Relaxed structures: InGa2P3

A uniaxial stress strained InGa2P3 along [100]. Positive strain is tensile. Indices refer to the conventional cell of the ordered crystal (I-4m2). The atoms and the rest of the lattice relaxed, so that the only stress is the imposed one.

InGa2P3 (I-4m2), relaxed in r2SCAN+D3(BJ) (our DFT code):
{"group": "I-4m2", "cell": {"a": 3.934, "c": 16.823}, "sites": [["Ga", "4e", 0, 0, 0.1711], ["In", "2b", 0, 0, 0.5], ["P", "2c", 0, 0.5, 0.25], ["P", "4f", 0, 0.5, 0.593]]}

InGa2P3 (I-4m2), relaxed in rev-vdW-DF2 (CP2K):
{"group": "I-4m2", "cell": {"a": 3.989, "c": 17.026}, "sites": [["Ga", "4e", 0, 0, 0.1712], ["In", "2b", 0, 0, 0.5], ["P", "2c", 0, 0.5, 0.25], ["P", "4f", 0, 0.5, 0.5929]]}

InGa2P3 (I-4m2), -1.2% uniaxial strain along [100], relaxed in r2SCAN (our DFT code):
{"group": "Imm2", "cell": {"a": 3.905, "b": 3.953, "c": 16.987}, "sites": [["Ga", "2a", 0, 0, 0.1708], ["Ga", "2a", 0, 0, 0.8287], ["In", "2a", 0, 0, 0.4996], ["P", "2b", 0, 0.5, 0.0932], ["P", "2b", 0, 0.5, 0.4074], ["P", "2b", 0, 0.5, 0.7503]]}

InGa2P3 (I-4m2), -1.2% uniaxial strain along [100], relaxed in PBEsol (our DFT code):
{"group": "Imm2", "cell": {"a": 3.894, "b": 3.943, "c": 16.916}, "sites": [["Ga", "2b", 0, 0.5, 0.1707], ["Ga", "2b", 0, 0.5, 0.8288], ["In", "2b", 0, 0.5, 0.4996], ["P", "2a", 0, 0, 0.0931], ["P", "2a", 0, 0, 0.4075], ["P", "2a", 0, 0, 0.7503]]}

InGa2P3 (I-4m2), -1.2% uniaxial strain along [100], relaxed in rev-vdW-DF2 (CP2K):
{"group": "Imm2", "cell": {"a": 3.942, "b": 3.991, "c": 17.119}, "sites": [["Ga", "2a", 0, 0, 0.1709], ["Ga", "2a", 0, 0, 0.8286], ["In", "2a", 0, 0, 0.4997], ["P", "2b", 0, 0.5, 0.0932], ["P", "2b", 0, 0.5, 0.4074], ["P", "2b", 0, 0.5, 0.7503]]}

InGa2P3 (I-4m2), -2.4% uniaxial strain along [100], relaxed in r2SCAN (our DFT code):
{"group": "Imm2", "cell": {"a": 3.858, "b": 3.954, "c": 17.076}, "sites": [["Ga", "2a", 0, 0, 0.1705], ["Ga", "2a", 0, 0, 0.8285], ["In", "2a", 0, 0, 0.4993], ["P", "2b", 0, 0.5, 0.0935], ["P", "2b", 0, 0.5, 0.4077], ["P", "2b", 0, 0.5, 0.7505]]}

InGa2P3 (I-4m2), -2.4% uniaxial strain along [100], relaxed in PBEsol (our DFT code):
{"group": "Imm2", "cell": {"a": 3.847, "b": 3.944, "c": 17.008}, "sites": [["Ga", "2a", 0, 0, 0.1704], ["Ga", "2a", 0, 0, 0.8285], ["In", "2a", 0, 0, 0.4993], ["P", "2b", 0, 0.5, 0.0934], ["P", "2b", 0, 0.5, 0.4079], ["P", "2b", 0, 0.5, 0.7506]]}

InGa2P3 (I-4m2), -2.4% uniaxial strain along [100], relaxed in rev-vdW-DF2 (CP2K):
{"group": "Imm2", "cell": {"a": 3.894, "b": 3.991, "c": 17.211}, "sites": [["Ga", "2a", 0, 0, 0.1706], ["Ga", "2a", 0, 0, 0.8283], ["In", "2a", 0, 0, 0.4993], ["P", "2b", 0, 0.5, 0.0936], ["P", "2b", 0, 0.5, 0.4077], ["P", "2b", 0, 0.5, 0.7505]]}

InGa2P3 (I-4m2), -3.6% uniaxial strain along [100], relaxed in r2SCAN (our DFT code):
{"group": "Imm2", "cell": {"a": 3.81, "b": 3.956, "c": 17.163}, "sites": [["Ga", "2a", 0, 0, 0.1702], ["Ga", "2a", 0, 0, 0.8282], ["In", "2a", 0, 0, 0.4989], ["P", "2b", 0, 0.5, 0.0939], ["P", "2b", 0, 0.5, 0.408], ["P", "2b", 0, 0.5, 0.7508]]}

InGa2P3 (I-4m2), -3.6% uniaxial strain along [100], relaxed in PBEsol (our DFT code):
{"group": "Imm2", "cell": {"a": 3.8, "b": 3.946, "c": 17.098}, "sites": [["Ga", "2b", 0, 0.5, 0.1701], ["Ga", "2b", 0, 0.5, 0.8282], ["In", "2b", 0, 0.5, 0.4989], ["P", "2a", 0, 0, 0.0938], ["P", "2a", 0, 0, 0.4082], ["P", "2a", 0, 0, 0.7509]]}

InGa2P3 (I-4m2), -3.6% uniaxial strain along [100], relaxed in r2SCAN+D3(BJ) (our DFT code):
{"group": "Imm2", "cell": {"a": 3.793, "b": 3.937, "c": 17.094}, "sites": [["Ga", "2b", 0, 0.5, 0.1702], ["Ga", "2b", 0, 0.5, 0.8281], ["In", "2b", 0, 0.5, 0.4989], ["P", "2a", 0, 0, 0.094], ["P", "2a", 0, 0, 0.408], ["P", "2a", 0, 0, 0.7508]]}

InGa2P3 (I-4m2), -3.6% uniaxial strain along [100], relaxed in rev-vdW-DF2 (CP2K):
{"group": "Imm2", "cell": {"a": 3.846, "b": 3.993, "c": 17.3}, "sites": [["Ga", "2a", 0, 0, 0.1701], ["Ga", "2a", 0, 0, 0.8281], ["In", "2a", 0, 0, 0.499], ["P", "2b", 0, 0.5, 0.0939], ["P", "2b", 0, 0.5, 0.4081], ["P", "2b", 0, 0.5, 0.7508]]}

InGa2P3 (I-4m2), -3.6% uniaxial strain along [100], other dimensions held, relaxed in r2SCAN (our DFT code):
{"group": "Imm2", "cell": {"a": 3.81, "b": 3.952, "c": 16.896}, "sites": [["Ga", "2b", 0, 0.5, 0.1702], ["Ga", "2b", 0, 0.5, 0.8281], ["In", "2b", 0, 0.5, 0.4989], ["P", "2a", 0, 0, 0.094], ["P", "2a", 0, 0, 0.4079], ["P", "2a", 0, 0, 0.7509]]}

InGa2P3 (I-4m2), -3.6% uniaxial strain along [100], other dimensions held, relaxed in PBEsol (our DFT code):
{"group": "Imm2", "cell": {"a": 3.8, "b": 3.942, "c": 16.823}, "sites": [["Ga", "2a", 0, 0, 0.1701], ["Ga", "2a", 0, 0, 0.8281], ["In", "2a", 0, 0, 0.4989], ["P", "2b", 0, 0.5, 0.0939], ["P", "2b", 0, 0.5, 0.4081], ["P", "2b", 0, 0.5, 0.7509]]}

InGa2P3 (I-4m2), -3.6% uniaxial strain along [100], other dimensions held, relaxed in rev-vdW-DF2 (CP2K):
{"group": "Imm2", "cell": {"a": 3.846, "b": 3.99, "c": 17.026}, "sites": [["Ga", "2b", 0, 0.5, 0.1701], ["Ga", "2b", 0, 0.5, 0.828], ["In", "2b", 0, 0.5, 0.499], ["P", "2a", 0, 0, 0.094], ["P", "2a", 0, 0, 0.4081], ["P", "2a", 0, 0, 0.7508]]}
